Computed properties of RhTi3 (Pm-3m)

RhTi3 was modelled from RhAl3 (Pm-3m; itself made from CuAl3 by substitution) by replacing Al by Ti.

Method
Structure relaxed by r2SCAN in the program VASP. Relaxed separately: PBEsol (VASP), the machine-learned potential PET-OMat-S and LDA (GPAW).

Computing times, on virtual CPUs of a shared Intel Xeon server
Method | k-points | One run
r2SCAN (VASP) | 11×11×11 | not given
r2SCAN (GPAW) | 11×11×11 | 2.4 min on 2 CPUs
PBEsol (VASP) | 11×11×11 | not given
LDA (GPAW) | 11×11×11 | 52 s on 2 CPUs
PET-OMat-S | n/a | under 1 s on 1 CPU
One run is the wall time to compute the 4-atom cell from scratch, at fixed geometry with those k-points, plus any analysis of its bands, orbitals and charges, which differs between methods.

A machine-learned potential finds that this structure, once disturbed, distorts and gains at least 65 meV per atom. The Fermi velocity is from interpolated bands, which at times puts it 10 to 20% too low. The density of states is a broadened average over interpolated bands, and can be 20% or more from the value at the Fermi level itself.

Structure
The crystal is cubic (Pm-3m). Its primitive cell in POSCAR format:
RhTi3
1.0
3.9948 0 0
0 3.9948 0
0 0 3.9948
Ti Rh
3 1
Direct
0 0.5 0.5
0.5 0 0.5
0.5 0.5 0
0 0 0

Properties
Property | Method and value
Formation energy (eV/atom) | r2SCAN gives −0.298, PBEsol gives −0.276, PET-OMat-S gives −0.303
Volume per atom (Å³) | r2SCAN gives 15.94, PBEsol gives 15.43, PET-OMat-S gives 15.97, LDA gives 15.02
Density of states at E_F (states/eV per atom) | r2SCAN gives 1.54, PBEsol gives 1.80, LDA gives 1.79
Highest phonon at Γ (cm⁻¹) | PBEsol gives 295, PET-OMat-S gives 292
Mean Fermi velocity (10⁵ m/s) | r2SCAN gives 2.6, PBEsol gives 2.6, LDA gives 2.7

It has no band gap in r2SCAN, and the states at the Fermi level are mainly Ti d.

Stability
At 0 K, PBEsol finds it unstable against strain.